Relaxed structures: Ba2YTaO6

In Ba2YTaO6, one Ta atom in 4 was replaced by Mo, Sn or W. All runs used one cell of 40 atoms, in which the atoms and the lattice relaxed.

Ba2YTaO6 (Fm-3m), relaxed in PBE (VASP):
{"group": "Fm-3m", "cell": {"a": 8.527}, "sites": [["Ba", "8c", 0.25, 0.25, 0.25], ["O", "24e", 0, 0, 0.2639], ["Ta", "4b", 0, 0, 0.5], ["Y", "4a", 0, 0, 0]]}

Mo substituting for Ta in Ba2YTaO6 (Fm-3m), 1 in 4, spin-polarized, relaxed in PBE (VASP):
{"group": "Pm-3m", "cell": {"a": 8.513}, "sites": [["Ba", "8g", 0.2508, 0.2508, 0.2508], ["Mo", "1b", 0.5, 0.5, 0.5], ["O", "6e", 0, 0, 0.264], ["O", "6f", 0.266, 0.5, 0.5], ["O", "12h", 0, 0.2365, 0.5], ["Ta", "3d", 0, 0, 0.5], ["Y", "1a", 0, 0, 0], ["Y", "3c", 0, 0.5, 0.5]]}

Sn substituting for Ta in Ba2YTaO6 (Fm-3m), 1 in 4, spin-polarized, relaxed in PBE (VASP):
40
Lattice="-0.0035 -0.001 8.5444 8.5613 -0.0039 -0.0035 -0.0039 8.5433 -0.001" pbc="T T T"
Ta 4.275 0.001 0.004
Y 8.556 -0.001 0.003
O 6.542 4.219 0.039
Y 4.273 4.273 0.004
Ta 8.554 4.271 0.002
O 2.253 8.492 0.041
O 4.225 2.007 0.155
O 8.503 6.283 0.156
O 0.03 4.123 2.012
O 4.309 8.394 2.01
Ba 2.15 2.155 2.161
Ba 6.399 2.152 2.155
O 4.231 4.434 2.195
Ba 2.147 6.392 2.155
Ba 6.396 6.389 2.157
O 8.516 0.152 2.262
O 4.325 2.192 4.114
O 0.038 6.539 4.126
O 2.004 0.053 4.241
O 6.357 4.327 4.236
Y 4.273 0 4.276
Ta 8.554 -0.002 4.275
O 2.186 4.217 4.316
Sn 4.271 4.272 4.276
Y 8.552 4.27 4.274
O 6.538 8.491 4.311
O 8.504 2.005 4.426
O 4.218 6.352 4.438
O 0.027 8.392 6.29
Ba 2.146 2.155 6.395
Ba 6.395 2.152 6.397
O 4.312 4.11 6.357
Ba 2.143 6.392 6.397
Ba 6.392 6.389 6.391
O 4.233 0.151 6.542
O 8.513 4.421 6.54
O 0.039 2.261 8.396
O 4.318 6.537 8.397
O 6.289 0.052 8.511
O 2.001 4.325 8.513

W substituting for Ta in Ba2YTaO6 (Fm-3m), 1 in 4, spin-polarized, relaxed in PBE (VASP):
{"group": "Pm-3m", "cell": {"a": 8.514}, "sites": [["Ba", "8g", 0.25, 0.25, 0.25], ["O", "6e", 0, 0, 0.2638], ["O", "6f", 0.2669, 0.5, 0.5], ["O", "12h", 0, 0.2366, 0.5], ["Ta", "3d", 0, 0, 0.5], ["W", "1b", 0.5, 0.5, 0.5], ["Y", "1a", 0, 0, 0], ["Y", "3c", 0, 0.5, 0.5]]}
